Crystal record: Nd3Mn2Ga5Sn4 (Immm)

The starting structure is that of Y3Pt2Ga9 (Immm), with Y replaced by Nd, Pt replaced by Mn, and the Ga on one of its sites replaced by Sn.

Method
VASP relaxed the atoms and the lattice in PBE, with PBE PAW potentials (Mn_pv, Ga_d, Sn_d, Nd_3), a 520 eV cutoff, Gaussian smearing of 0.1 eV and 6×3×2 k-points along the computed cell's own vectors. The spins are collinear and spin–orbit coupling is left out, so no moment has an orbital part. An atom's moment is the part within a sphere round it, so the atoms' moments needn't add up to the cell's. In a test, such moments on V to Ni lay typically 0.2 to 0.4 μB from measured ordered moments. In a test, a search of spin orders like the one below ended with antiparallel spins for three in four known antiferromagnets, and with parallel ones for seven in eight ferromagnets.

Computing times, on virtual CPUs of a shared server
Method | k-points | Work | Runs | Total CPU time
PBE (VASP) | 6×3×2 | 1 cell of 28 atoms, relaxed | 9 | 16 h
A total includes any relaxation, mostly from another method's geometry, and further runs for band edges, spin states, other properties or references, whose cells and meshes can differ.

The 4f electrons of Nd are frozen in the core, as in Nd³⁺, so no computed moment includes theirs. By Hund's rules the free ion has 3.27 μB, from spin and orbit together, and a crystal's field can lower that. The PBE formation energy is against the pure elements, each relaxed by the same method, and has no fitted corrections. In a test on known compounds, such values lay typically 0.05 eV per atom from measured enthalpies, and over 0.18 in one case of ten. It doesn't show whether the crystal is stable against other compounds.

Results
Property | Method and value
Net spin moment of the 28-atom cell, without the 4f electrons of Nd | PBE gives 0.00 μB
Formation energy | PBE gives −0.363 eV/atom
Volume | PBE gives 21.99 Å³ per atom

In PBE the state given has antiparallel spins that cancel, and no gap or one of under 0.1 eV. Its spins started with sizes of 4 μB on Mn. The cell was doubled to hold this order. The crystal was first relaxed from a start with parallel spins, and two other patterns of signs were then tried at that geometry. The lower lay 62 meV per atom of Mn below the first state, so it was relaxed in its turn and is the one given. The first had parallel spins, with a net moment of 11.36 μB for this cell. An order that wasn't tried may lie lower. The relaxation kept the symmetry of the atoms and their starting spins. Any distortions of under 0.02 Å were then averaged out.

Structure
The crystal is orthorhombic (Immm). Its 28-atom cell in POSCAR format:
Nd3Mn2Ga5Sn4
1.0
4.3923 0 0
0 10.9042 0
0 0 12.8583
Mn Ga Sn Nd
4 10 8 6
Direct
0 0.7746 0.5
0 0.2254 0.5
0.5 0.2746 0
0.5 0.7254 0
0.5 0 0.5
0.5 0.1176 0.8462
0.5 0.8824 0.1538
0.5 0.8824 0.8462
0.5 0.1176 0.1538
0 0.5 0
0 0.6176 0.3462
0 0.3824 0.6538
0 0.3824 0.3462
0 0.6176 0.6538
0.5 0.2178 0.6336
0.5 0.7822 0.3664
0.5 0.7822 0.6336
0.5 0.2178 0.3664
0 0.7178 0.1336
0 0.2822 0.8664
0 0.2822 0.1336
0 0.7178 0.8664
0 0 0
0 0 0.3178
0 0 0.6822
0.5 0.5 0.5
0.5 0.5 0.8178
0.5 0.5 0.1822

Spin moments in μB, without the 4f electrons of Nd, in the same order of atoms:
PBE: 3.08 3.08 −3.08 −3.08 0.00 0.02 0.02 0.02 0.02 0.00 −0.02 −0.02 −0.02 −0.02 −0.04 −0.04 −0.04 −0.04 0.04 0.04 0.04 0.04 0.03 −0.04 −0.04 −0.03 0.04 0.04